Relaxed structures: Al3PAs2

In Al3PAs2, one As atom in 10 was replaced by Ge or Te. All runs used one cell of 30 atoms, in which the atoms and the lattice relaxed.

Ge substituting for As in Al3PAs2 (Imm2), 1 in 10, relaxed in PBE:
30
Lattice="5.9936 -5.9976 -2.8518 5.9929 5.9967 -2.8511 7.9728 -0.0001 5.6644" pbc="T T T"
As 9.988 1.99 -2.857
As 5.996 -1.984 -2.846
As 9.981 -1.981 -2.845
Ge 6.014 1.991 -2.837
Al 9.981 -4.051 -1.48
Al 5.991 -4.046 -1.467
Al 5.975 4.046 -1.467
Al 9.962 4.042 -1.469
Al 5.974 0.015 -1.356
Al 9.963 0.006 -1.372
Al 13.981 0.004 -1.379
Al 17.973 -0.011 -1.4
P 15.988 -0.011 -0.052
As 7.99 -4.007 -0.012
As 11.973 -4.008 -0.016
P 3.982 -0.011 0.002
P 7.983 -0.003 -0.006
P 11.976 0.001 -0.047
As 7.982 4.006 0.003
As 11.98 3.998 -0.029
Al 15.941 1.939 1.341
Al 7.99 -1.952 1.376
Al 11.979 -1.937 1.354
Al 15.963 -1.944 1.354
Al 7.972 1.944 1.375
Al 11.986 1.939 1.36
P 13.968 -5.989 2.808
As 9.994 -1.986 2.818
As 9.982 1.989 2.824
Al 9.967 -0.004 4.305

Te substituting for As in Al3PAs2 (Imm2), 1 in 10, relaxed in PBE:
30
Lattice="6.02 -6.0325 -2.8383 6.019 6.0313 -2.8378 8.017 -0.0005 5.6569" pbc="T T T"
As 10.004 -2.004 -2.818
Te 6.021 2.001 -2.834
As 10.068 1.999 -2.821
Al 6.035 -4.072 -1.46
Al 10.018 4.077 -1.463
Al 10.034 -4.079 -1.449
Al 10.015 -0.004 -1.36
Al 14.044 0.011 -1.368
Al 18.052 -0.002 -1.374
Al 6.018 4.258 -1.325
Al 6.018 -0.185 -1.228
As 8.033 -4.035 -0.009
As 12.026 -4.033 0.003
P 3.991 0 0.009
P 8.039 -0.005 0.016
P 12.031 -0.022 -0.046
P 16.054 -0.02 -0.039
As 8.046 4.03 0.027
As 12.033 4.053 -0.033
Al 11.841 1.957 1.236
Al 16.233 1.96 1.24
Al 8.025 -1.976 1.367
Al 12.032 -1.955 1.358
Al 16.045 -1.954 1.361
Al 7.996 1.953 1.391
P 14.038 -6.009 2.799
As 10.034 -1.976 2.809
As 14.038 -2.022 2.804
As 9.994 1.999 2.844
Al 10.025 -0.003 4.308
